Relaxed structures: KVSe2

Films of KVSe2 with (11-20) faces were cut to different thicknesses. Each has the bulk's composition, and bare surfaces. The in-plane lattice was held at the bulk's, and all atoms relaxed.

The (11-20) surface of KVSe2 (P63/mmc), 3.5 Å film, spin-polarized, relaxed in r2SCAN:
16
Lattice="15.9826 0 0 0 6.1047 0 0 0 14.7331" pbc="T T F"
K 0 3.052 5.971
K 7.991 3.052 5.971
Se 10.268 0.665 6.484
Se 13.706 0.665 6.484
Se 2.276 5.44 6.484
Se 5.715 5.44 6.484
V 3.996 0.855 7.369
V 11.987 2.198 7.364
V 3.996 3.907 7.364
V 11.987 5.25 7.369
Se 2.276 2.387 8.249
Se 5.715 2.387 8.249
Se 10.268 3.717 8.249
Se 13.706 3.717 8.249
K 0 0 8.762
K 7.991 0 8.762

The (11-20) surface of KVSe2 (P63/mmc), 3.5 Å film, spin-polarized, relaxed in PBEsol:
16
Lattice="15.9165 0 0 0 5.9985 0 0 0 14.7331" pbc="T T F"
K 0 2.999 5.969
K 7.958 2.999 5.969
Se 10.222 0.639 6.51
Se 13.652 0.639 6.51
Se 2.264 5.36 6.51
Se 5.694 5.36 6.51
V 3.979 0.855 7.369
V 11.937 2.145 7.364
V 3.979 3.854 7.364
V 11.937 5.144 7.369
Se 2.264 2.36 8.223
Se 5.694 2.36 8.223
Se 10.222 3.638 8.223
Se 13.652 3.638 8.223
K 0 0 8.764
K 7.958 0 8.764

The (11-20) surface of KVSe2 (P63/mmc), 5.2 Å film, relaxed in r2SCAN:
24
Lattice="15.9826 0 0 0 6.1047 0 0 0 16.4662" pbc="T T F"
K 0 3.052 5.916
K 7.991 3.052 5.916
Se 10.266 0.727 6.289
Se 13.708 0.727 6.289
Se 2.275 5.377 6.289
Se 5.717 5.377 6.289
V 11.987 2.109 7.01
V 3.996 3.996 7.01
K 0 0 8.233
K 7.991 0 8.233
V 11.987 0.04 8.233
Se 2.454 2.277 8.233
Se 5.537 2.277 8.233
Se 10.446 3.828 8.233
Se 13.528 3.828 8.233
V 3.996 6.065 8.233
V 11.987 2.109 9.456
V 3.996 3.996 9.456
Se 10.266 0.727 10.178
Se 13.708 0.727 10.178
Se 2.275 5.377 10.178
Se 5.717 5.377 10.178
K 0 3.052 10.55
K 7.991 3.052 10.55

The (11-20) surface of KVSe2 (P63/mmc), 5.2 Å film, relaxed in PBEsol:
24
Lattice="15.9165 0 0 0 5.9985 0 0 0 16.4662" pbc="T T F"
K 0 2.999 5.941
K 7.958 2.999 5.941
Se 10.224 0.704 6.313
Se 13.651 0.704 6.313
Se 2.265 5.295 6.313
Se 5.693 5.295 6.313
V 11.937 2.091 7.009
V 3.979 3.908 7.009
K 0 0 8.233
K 7.958 0 8.233
V 11.937 0.062 8.233
Se 2.456 2.221 8.233
Se 5.502 2.221 8.233
Se 10.415 3.778 8.233
Se 13.46 3.778 8.233
V 3.979 5.936 8.233
V 11.937 2.091 9.457
V 3.979 3.908 9.457
Se 10.224 0.704 10.153
Se 13.651 0.704 10.153
Se 2.265 5.295 10.153
Se 5.693 5.295 10.153
K 0 2.999 10.525
K 7.958 2.999 10.525

The (11-20) surface of KVSe2 (P63/mmc), 6.9 Å film, relaxed in r2SCAN:
32
Lattice="15.9826 0 0 0 6.1047 0 0 0 18.1992" pbc="T T F"
K 0 3.052 5.508
K 7.991 3.052 5.508
Se 10.327 1.113 6.357
Se 13.647 1.113 6.357
Se 2.336 4.992 6.357
Se 5.656 4.992 6.357
V 3.996 0.067 7.855
V 11.987 2.241 7.854
V 3.996 3.864 7.854
V 11.987 6.037 7.855
K 0 0 8.087
K 7.991 0 8.087
Se 2.484 1.971 8.449
Se 5.507 1.971 8.449
Se 10.475 4.134 8.449
Se 13.499 4.134 8.449
Se 10.475 1.082 9.751
Se 13.499 1.082 9.751
Se 2.484 5.023 9.751
Se 5.507 5.023 9.751
K 0 3.052 10.112
K 7.991 3.052 10.112
V 3.996 0.811 10.345
V 11.987 2.985 10.344
V 3.996 3.12 10.344
V 11.987 5.293 10.345
Se 2.336 1.939 11.842
Se 5.656 1.939 11.842
Se 10.327 4.165 11.842
Se 13.647 4.165 11.842
K 0 0 12.691
K 7.991 0 12.691

The (11-20) surface of KVSe2 (P63/mmc), 6.9 Å film, relaxed in PBEsol:
32
Lattice="15.9165 0 0 0 5.9985 0 0 0 18.1992" pbc="T T F"
K 0 2.999 5.505
K 7.958 2.999 5.505
Se 10.284 1.101 6.346
Se 13.591 1.101 6.346
Se 2.326 4.897 6.346
Se 5.633 4.897 6.346
V 3.979 0.058 7.816
V 11.937 2.223 7.817
V 3.979 3.775 7.817
V 11.937 5.941 7.816
K 0 0 8.067
K 7.958 0 8.067
Se 2.494 1.921 8.496
Se 5.464 1.921 8.496
Se 10.452 4.078 8.496
Se 13.423 4.078 8.496
Se 10.452 1.079 9.703
Se 13.423 1.079 9.703
Se 2.494 4.92 9.703
Se 5.464 4.92 9.703
K 0 2.999 10.132
K 7.958 2.999 10.132
V 3.979 0.776 10.382
V 11.937 2.941 10.383
V 3.979 3.057 10.383
V 11.937 5.223 10.382
Se 2.326 1.898 11.853
Se 5.633 1.898 11.853
Se 10.284 4.1 11.853
Se 13.591 4.1 11.853
K 0 0 12.695
K 7.958 0 12.695

The (11-20) surface of KVSe2 (P63/mmc), 8.7 Å film, relaxed in r2SCAN:
40
Lattice="15.9826 0 0 0 6.1047 0 0 0 19.9323" pbc="T T F"
K 0 3.052 5.592
K 7.991 3.052 5.592
Se 10.267 0.935 6.201
Se 13.707 0.935 6.201
Se 2.276 5.17 6.201
Se 5.716 5.17 6.201
V 11.987 2.126 7.185
V 3.996 3.978 7.185
K 0 0 7.998
K 7.991 0 7.998
Se 2.48 2.152 8.178
Se 5.511 2.152 8.178
Se 10.472 3.952 8.178
Se 13.502 3.952 8.178
V 11.987 0.02 8.387
V 3.996 6.085 8.387
Se 10.324 0.852 9.966
Se 13.65 0.852 9.966
V 11.987 2.805 9.966
K 0 3.052 9.966
K 7.991 3.052 9.966
V 3.996 3.3 9.966
Se 2.333 5.253 9.966
Se 5.659 5.253 9.966
V 11.987 0.02 11.545
V 3.996 6.085 11.545
Se 2.48 2.152 11.754
Se 5.511 2.152 11.754
Se 10.472 3.952 11.754
Se 13.502 3.952 11.754
K 0 0 11.935
K 7.991 0 11.935
V 11.987 2.126 12.748
V 3.996 3.978 12.748
Se 10.267 0.935 13.731
Se 13.707 0.935 13.731
Se 2.276 5.17 13.731
Se 5.716 5.17 13.731
K 0 3.052 14.34
K 7.991 3.052 14.34

The (11-20) surface of KVSe2 (P63/mmc), 8.7 Å film, relaxed in PBEsol:
40
Lattice="15.9165 0 0 0 5.9985 0 0 0 19.9323" pbc="T T F"
K 0 2.999 5.674
K 7.958 2.999 5.674
Se 10.226 0.894 6.266
Se 13.648 0.894 6.266
Se 2.268 5.104 6.266
Se 5.69 5.104 6.266
V 11.937 2.127 7.197
V 3.979 3.871 7.197
K 0 0 8.035
K 7.958 0 8.035
Se 2.481 2.091 8.205
Se 5.478 2.091 8.205
Se 10.439 3.908 8.205
Se 13.436 3.908 8.205
V 11.937 0.062 8.394
V 3.979 5.937 8.394
Se 10.272 0.857 9.966
Se 13.603 0.857 9.966
V 11.937 2.758 9.966
K 0 2.999 9.966
K 7.958 2.999 9.966
V 3.979 3.24 9.966
Se 2.314 5.141 9.966
Se 5.645 5.141 9.966
V 11.937 0.062 11.538
V 3.979 5.937 11.538
Se 2.481 2.091 11.728
Se 5.478 2.091 11.728
Se 10.439 3.908 11.728
Se 13.436 3.908 11.728
K 0 0 11.898
K 7.958 0 11.898
V 11.937 2.127 12.735
V 3.979 3.871 12.735
Se 10.226 0.894 13.666
Se 13.648 0.894 13.666
Se 2.268 5.104 13.666
Se 5.69 5.104 13.666
K 0 2.999 14.259
K 7.958 2.999 14.259
